NiAgCu2 (P4/mmm)

This crystal was built from PtAgCu2 (P4/mmm; itself made from PtCu3 by substitution) by replacing Pt by Ni.

Method
We optimised the atoms and lattice with plane-wave PBEsol, keeping the symmetry. We then ran r2SCAN on the result. For comparison we relaxed it with the machine-learned potential SevenNet-0.

Computing times, on virtual CPUs of a shared Intel Xeon (Granite Rapids) server
Method | k-points | One run
PBEsol | 9×9×13 | 33 s on 1 CPU
r2SCAN | 9×9×13 | 44 s on 1 CPU
SevenNet-0 | n/a | under 1 s on 1 CPU
One run is the wall time to compute the 4-atom cell from scratch, at fixed geometry with those k-points, plus any analysis of its bands, orbitals and charges, which differs between methods.

The cell's proportions changed by 45% as it relaxed. The density of states is a broadened average over interpolated bands, and can be 20% or more from the value at the Fermi level itself. The orbitals' densities at the program's own Fermi level add up to more than the PBEsol density of states. Two such values in three are over 10% too low, and some by half. The properties listed below are for a state with no moment on Ni.

Structure
The crystal is tetragonal (P4/mmm). Its primitive cell in POSCAR format:
NiAgCu2
1.0
3.7167 0 0
0 3.7167 0
0 0 3.5904
Cu Ag Ni
2 1 1
Direct
0.5 0 0.5
0 0.5 0.5
0.5 0.5 0
0 0 0

Stability
At 0 K, SevenNet-0 finds no imaginary vibration in a supercell of 32 atoms. In PBEsol it is unstable against its elements.

Properties
Formation energy (eV/atom): PBEsol gives 0.136, SevenNet-0 gives 0.149
Volume per atom (Å³): PBEsol gives 12.40, SevenNet-0 gives 13.12
Bulk modulus (GPa): SevenNet-0 gives 136
Density of states within 0.4 eV of E_F (states/eV per atom): PBEsol gives 0.58, r2SCAN gives 0.53

It has no band gap in PBEsol.